Crystal record: AcLaTl2TeSe3 (Pm)

AcLaTl2TeSe3 was built from AcLaTl2Se4 (P2/m) by replacing 25% of the Se by Te in an ordered pattern.

We optimised the atoms and lattice with plane-wave HSE06, keeping the symmetry. For comparison we relaxed it with r2SCAN and the machine-learned potential SevenNet-l3i5.

Computing times, on virtual CPUs of a shared Intel Xeon server
Method | k-points | One run
HSE06 | 2×4×2 | 3.8 min on 2 CPUs
r2SCAN | 3×5×3 | 3.2 min on 1 CPU
SevenNet-l3i5 | n/a | under 1 s on 1 CPU
One run is the wall time to compute the 8-atom cell from scratch, at fixed geometry with those k-points, plus any analysis of its bands, orbitals and charges, which differs between methods. Semilocal runs correct the energies, forces and stresses of HSE06 for a coarse k-mesh, and a single run's time leaves them out.

Spin-orbit coupling is left out of the properties listed below, though the crystal holds Ac, Te and Tl. The HSE06 k-mesh is coarse, which can put its gap about 0.05 eV off.

Property | Method and value
Band gap (eV) | HSE06 gives 2.25, r2SCAN gives 2.00
Formation energy (eV/atom) | HSE06 gives −1.541, r2SCAN gives −1.583, SevenNet-l3i5 gives −1.379
Volume per atom (Å³) | HSE06 gives 35.09, r2SCAN gives 35.01, SevenNet-l3i5 gives 35.83
Bulk modulus (GPa) | HSE06 gives 31, r2SCAN gives 33, SevenNet-l3i5 gives 26
Harmonic-mean hole mass (m_e) | r2SCAN gives 0.37
Shear modulus (GPa) | HSE06 gives 18, r2SCAN gives 18, SevenNet-l3i5 gives 12

In HSE06 the gap is indirect. PBEsol in a DFT program disagrees on the band gap, giving 1.42 eV.

At 0 K, PBEsol in a DFT program finds no imaginary vibration at the zone centre.

The crystal is monoclinic (Pm). Its primitive cell in POSCAR format:
AcLaTl2TeSe3
1.0
7.8748 0 -0.027
0 4.5527 0
-2.6495 0 7.8394
Te Se La Tl Ac
1 3 1 2 1
Direct
0.2424 0 0.7395
0.7737 0 0.2941
0.2485 0.5 0.2863
0.739 0.5 0.7024
0.9912 0.5 0.4923
0.9891 0 0.0009
0.5168 0.5 0.9961
0.4993 0 0.4885

La has 4 Se at 3.00 to 3.04 and 2 Te at 3.27 Å; Ac has 5 Se at 3.08 to 3.12 and 1 Te at 3.33 Å.